Computed properties of Ti3W3Al2C4 (P-3m1)

This crystal was derived from Ti3Nb3Al2C4 (P-3m1; itself made from Nb3AlC2 by substitution) by replacing Nb by W.

GPAW relaxed the cell in PBEsol, with GPAW's PBE PAW data sets, plane waves to 550 eV, Gaussian smearing of 0.1 eV. A copy was also relaxed with the machine-learned potential PET-OMat-S and PW91 (VASP).

Computing times, on virtual CPUs of a shared server
Method | k-points | One run
PBEsol (GPAW) | 12×12×2 | 1.9 min on 6 CPUs
PW91 (VASP) | 12×12×2 | not given
PET-OMat-S | n/a | under 1 s on 1 CPU
One run is the wall time to compute the 12-atom cell from scratch, at fixed geometry with those k-points, plus any analysis of its bands, orbitals and charges, which differs between methods.

The density of states is a broadened average over interpolated bands, and can be 20% or more from the value at the Fermi level itself. The formation energy's elemental references include diamond-cubic C.

The crystal is trigonal (P-3m1). Its primitive cell in extended XYZ format, in Å:
12
Lattice="1.501 -2.5998 0 1.501 2.5998 0 0 0 18.6122" pbc="T T T"
C 1.501 0.867 8.01
C 1.501 -0.867 17.342
C 1.501 0.867 1.271
C 1.501 -0.867 10.602
Al 0 0 13.955
Al 0 0 4.657
Ti 1.501 -0.867 6.894
Ti 1.501 0.867 11.718
Ti 0 0 0
W 1.501 0.867 16.124
W 1.501 -0.867 2.488
W 0 0 9.306

Property | PBEsol | PET-OMat-S | PW91
Formation energy (eV/atom) | −0.537 | −0.501 | −0.527
Volume per atom (Å³) | 12.10 | 12.47 | 12.44
Bulk modulus (GPa) | n/a | 200 | n/a
Density of states within 0.4 eV of E_F (states/eV per atom) | 0.34 | n/a | 0.36

It has no band gap in PBEsol, and the states at the Fermi level are mainly W d and Ti d.

At 0 K, PET-OMat-S finds no imaginary vibration in a supercell of 48 atoms.